Relaxed structures: AgAl5

Films of AgAl5 with (10-10) faces were cut to different thicknesses. Each has the bulk's composition, and bare surfaces. Indices refer to the conventional cell of the ordered crystal (P-3m1). On the cubic axes of the simpler crystal in which Al and Ag aren't told apart, (10-10) is of the type {211}. The in-plane lattice was held at the bulk's, and all atoms relaxed.

AgAl5 (P-3m1), relaxed in r2SCAN+SOC:
{"group": "P-3m1", "cell": {"a": 2.859, "c": 13.682}, "sites": [["Ag", "1a", 0, 0, 0], ["Al", "1b", 0, 0, 0.5], ["Al", "2d", "1/3", "2/3", 0.1664], ["Al", "2d", "1/3", "2/3", 0.6672]]}

The (10-10) surface of AgAl5 (P-3m1), 5.0 Å film, relaxed in r2SCAN:
12
Lattice="2.8594 0 0 0 13.6841 0 0 0 17.1384" pbc="T T F"
Al 0 1.757 7.014
Al 0 8.623 7.07
Ag 1.43 13.281 7.256
Al 1.43 6.433 7.416
Al 0 4.207 7.649
Al 0 11.139 7.633
Al 1.43 2.545 9.505
Al 1.43 9.477 9.49
Al 0 7.251 9.722
Ag 0 0.403 9.882
Al 1.43 5.061 10.068
Al 1.43 11.927 10.124

The (10-10) surface of AgAl5 (P-3m1), 5.0 Å film, relaxed in PBEsol:
12
Lattice="2.867 0 0 0 13.681 0 0 0 17.1384" pbc="T T F"
Al 0 1.723 7.034
Al 0 8.593 7.023
Ag 1.433 13.259 7.314
Al 1.433 6.407 7.418
Al 0 11.116 7.544
Al 0 4.179 7.674
Al 1.433 9.502 9.464
Al 1.433 2.565 9.595
Al 0 7.274 9.721
Ag 0 0.422 9.825
Al 1.433 5.088 10.116
Al 1.433 11.958 10.104

The (10-10) surface of AgAl5 (P-3m1), 5.0 Å film, relaxed in r2SCAN+SOC:
12
Lattice="2.8594 0 0 0 13.6791 0 0 0 17.1384" pbc="T T F"
Al 0 1.755 7.007
Al 0 8.621 7.072
Ag 1.43 13.275 7.259
Al 1.43 6.431 7.416
Al 0 4.204 7.642
Al 0 11.136 7.637
Al 1.43 2.543 9.502
Al 1.43 9.475 9.497
Al 0 7.248 9.722
Ag 0 0.404 9.879
Al 1.43 5.058 10.067
Al 1.43 11.924 10.131

The (10-10) surface of AgAl5 (P-3m1), 7.4 Å film, relaxed in r2SCAN:
18
Lattice="2.8594 0 0 0 13.6841 0 0 0 19.6215" pbc="T T F"
Al 0 8.652 6.322
Ag 1.43 13.357 7.203
Al 0 1.92 7.267
Al 1.43 6.559 7.434
Al 0 11.128 7.444
Al 0 4.373 8.346
Al 1.43 9.031 8.788
Al 1.43 2.259 9.711
Ag 0 0 9.811
Al 0 6.842 9.811
Al 1.43 11.425 9.911
Al 1.43 4.653 10.833
Al 0 9.311 11.275
Al 0 2.556 12.177
Al 1.43 7.125 12.187
Ag 1.43 0.327 12.419
Al 0 11.764 12.354
Al 0 5.032 13.299

The (10-10) surface of AgAl5 (P-3m1), 7.4 Å film, relaxed in PBEsol:
18
Lattice="2.867 0 0 0 13.681 0 0 0 19.6215" pbc="T T F"
Al 0 8.629 6.287
Al 0 1.876 7.313
Ag 1.433 13.326 7.26
Al 1.433 6.534 7.422
Al 0 11.106 7.371
Al 0 4.346 8.352
Al 1.433 9.024 8.77
Ag 0 0 9.811
Al 1.433 2.241 9.772
Al 0 6.841 9.811
Al 1.433 11.44 9.849
Al 1.433 4.658 10.851
Al 0 9.335 11.269
Al 1.433 7.147 12.2
Al 0 2.575 12.25
Al 0 11.805 12.308
Ag 1.433 0.355 12.362
Al 0 5.052 13.335

The (10-10) surface of AgAl5 (P-3m1), 7.4 Å film, relaxed in r2SCAN+SOC:
18
Lattice="2.8594 0 0 0 13.6791 0 0 0 19.6215" pbc="T T F"
Al 0 8.651 6.323
Ag 1.43 13.353 7.205
Al 0 1.921 7.264
Al 1.43 6.559 7.434
Al 0 11.126 7.446
Al 0 4.372 8.346
Al 1.43 9.029 8.789
Al 1.43 2.258 9.708
Ag 0 0 9.811
Al 0 6.84 9.811
Al 1.43 11.421 9.914
Al 1.43 4.65 10.832
Al 0 9.307 11.276
Al 0 2.554 12.175
Al 1.43 7.12 12.187
Ag 1.43 0.326 12.416
Al 0 11.759 12.358
Al 0 5.028 13.298

The (10-10) surface of AgAl5 (P-3m1), 9.9 Å film, relaxed in r2SCAN:
24
Lattice="2.8594 0 0 0 13.6841 0 0 0 22.1045" pbc="T T F"
Al 0 8.989 6.49
Al 0 2.148 6.864
Ag 1.43 13.584 7.169
Al 1.43 6.792 7.444
Al 0 11.394 7.852
Al 0 4.521 8.153
Al 1.43 9.141 8.95
Al 1.43 2.297 9.275
Ag 0 0.023 9.781
Al 0 6.828 9.855
Al 1.43 11.447 10.39
Al 1.43 4.539 10.713
Al 0 9.145 11.392
Al 0 2.237 11.714
Al 1.43 6.856 12.25
Ag 1.43 13.661 12.323
Al 0 11.387 12.83
Al 0 4.543 13.155
Al 1.43 9.164 13.952
Al 1.43 2.29 14.252
Al 0 6.892 14.66
Ag 0 0.1 14.935
Al 1.43 11.536 15.24
Al 1.43 4.695 15.615

The (10-10) surface of AgAl5 (P-3m1), 9.9 Å film, relaxed in PBEsol:
24
Lattice="2.867 0 0 0 13.681 0 0 0 22.1045" pbc="T T F"
Al 0 9.091 6.513
Al 0 2.225 6.79
Ag 1.433 0.016 7.238
Al 1.433 6.856 7.434
Al 0 11.498 7.858
Al 0 4.557 8.106
Al 1.433 9.201 8.969
Al 1.433 2.283 9.22
Ag 0 0.033 9.8
Al 0 6.847 9.85
Al 1.433 11.483 10.433
Al 1.433 4.526 10.684
Al 0 9.155 11.421
Al 0 2.198 11.672
Al 1.433 6.834 12.254
Ag 1.433 13.648 12.305
Al 0 11.398 12.884
Al 0 4.48 13.135
Al 1.433 9.124 13.998
Al 1.433 2.183 14.246
Al 0 6.825 14.67
Ag 0 13.665 14.866
Al 1.433 11.456 15.315
Al 1.433 4.59 15.591

The (10-10) surface of AgAl5 (P-3m1), 9.9 Å film, relaxed in r2SCAN+SOC:
24
Lattice="2.8594 0 0 0 13.6791 0 0 0 22.1045" pbc="T T F"
Al 0 8.986 6.489
Al 0 2.147 6.862
Ag 1.43 13.58 7.171
Al 1.43 6.789 7.444
Al 0 11.39 7.852
Al 0 4.518 8.151
Al 1.43 9.138 8.95
Al 1.43 2.296 9.273
Ag 0 0.023 9.782
Al 0 6.825 9.854
Al 1.43 11.443 10.391
Al 1.43 4.537 10.712
Al 0 9.142 11.392
Al 0 2.236 11.714
Al 1.43 6.854 12.25
Ag 1.43 13.656 12.322
Al 0 11.384 12.832
Al 0 4.541 13.155
Al 1.43 9.161 13.953
Al 1.43 2.289 14.253
Al 0 6.89 14.661
Ag 0 0.099 14.933
Al 1.43 11.532 15.243
Al 1.43 4.693 15.616

The (10-10) surface of AgAl5 (P-3m1), 12.4 Å film, relaxed in r2SCAN:
30
Lattice="2.8594 0 0 0 13.6841 0 0 0 24.5876" pbc="T T F"
Al 0 2.136 6.645
Al 0 8.928 6.552
Ag 1.43 13.576 7.196
Al 1.43 6.747 7.417
Al 0 11.375 7.958
Al 0 4.466 8.054
Al 1.43 9.121 8.977
Al 1.43 2.248 9.084
Ag 0 -0.001 9.777
Al 0 6.818 9.85
Al 1.43 11.434 10.504
Al 1.43 4.506 10.62
Al 0 9.157 11.443
Al 0 2.254 11.564
Ag 1.43 0 12.294
Al 1.43 6.842 12.294
Al 0 11.43 13.024
Al 0 4.527 13.145
Al 1.43 9.178 13.968
Al 1.43 2.25 14.084
Al 0 6.866 14.737
Ag 0 0.001 14.81
Al 1.43 11.436 15.503
Al 1.43 4.563 15.61
Al 0 9.218 16.533
Al 0 2.309 16.629
Al 1.43 6.937 17.17
Ag 1.43 0.108 17.392
Al 0 11.548 17.942
Al 0 4.756 18.036

The (10-10) surface of AgAl5 (P-3m1), 12.4 Å film, relaxed in PBEsol:
30
Lattice="2.867 0 0 0 13.681 0 0 0 24.5876" pbc="T T F"
Al 0 8.977 6.538
Al 0 2.153 6.585
Ag 1.433 13.633 7.241
Al 1.433 6.772 7.4
Al 0 11.43 7.933
Al 0 4.464 8.013
Al 1.433 9.156 8.975
Al 1.433 2.225 9.053
Ag 0 0.004 9.795
Al 0 6.826 9.843
Al 1.433 11.464 10.51
Al 1.433 4.495 10.599
Al 0 2.233 11.544
Al 0 9.172 11.451
Ag 1.433 0 12.294
Al 1.433 6.841 12.294
Al 0 11.448 13.044
Al 0 4.509 13.137
Al 1.433 9.186 13.988
Al 1.433 2.217 14.077
Al 0 6.855 14.745
Ag 0 13.677 14.793
Al 1.433 11.456 15.534
Al 1.433 4.525 15.613
Al 0 9.217 16.575
Al 0 2.251 16.655
Al 1.433 6.909 17.188
Ag 1.433 0.049 17.347
Al 0 4.704 18.049
Al 0 11.528 18.003

The (10-10) surface of AgAl5 (P-3m1), 12.4 Å film, relaxed in r2SCAN+SOC:
30
Lattice="2.8594 0 0 0 13.6791 0 0 0 24.5876" pbc="T T F"
Al 0 2.136 6.641
Al 0 8.924 6.551
Ag 1.43 13.574 7.198
Al 1.43 6.744 7.417
Al 0 11.372 7.957
Al 0 4.464 8.053
Al 1.43 9.118 8.976
Al 1.43 2.246 9.081
Ag 0 -0.001 9.778
Al 0 6.816 9.85
Al 1.43 11.43 10.503
Al 1.43 4.504 10.618
Al 0 9.155 11.442
Al 0 2.253 11.562
Ag 1.43 0 12.294
Al 1.43 6.84 12.294
Al 0 11.426 13.025
Al 0 4.524 13.145
Al 1.43 9.175 13.969
Al 1.43 2.249 14.084
Al 0 6.863 14.738
Ag 0 0.001 14.809
Al 1.43 11.433 15.506
Al 1.43 4.561 15.612
Al 0 9.215 16.535
Al 0 2.307 16.631
Al 1.43 6.935 17.17
Ag 1.43 0.105 17.39
Al 0 11.543 17.946
Al 0 4.755 18.037
